Relaxed structures: Ag

The crystal structure of Ag was changed from R-3m to P63/mmc, bcc or fcc. The composition was held, and the atoms and the lattice relaxed within each structure's symmetry.

Ag (R-3m), relaxed in r2SCAN+D3(BJ) (VASP):
{"group": "R-3m", "cell": {"a": 2.884, "c": 21.144}, "sites": [["Ag", "3a", 0, 0, 0], ["Ag", "6c", 0, 0, 0.2223]]}

Ag (R-3m), relaxed in optB88-vdW (CP2K):
{"group": "R-3m", "cell": {"a": 2.958, "c": 21.702}, "sites": [["Ag", "3a", 0, 0, 0], ["Ag", "6c", 0, 0, 0.2223]]}

Ag (P63/mmc), relaxed in optB88-vdW (CP2K):
{"group": "P6_3/mmc", "cell": {"a": 2.956, "c": 9.655}, "sites": [["Ag", "2a", 0, 0, 0], ["Ag", "2c", "1/3", "2/3", 0.25]]}

Ag (Im-3m), unstable to distortion according to a learned potential, relaxed in optB88-vdW (CP2K):
{"group": "Im-3m", "cell": {"a": 3.324}, "sites": [["Ag", "2a", 0, 0, 0]]}
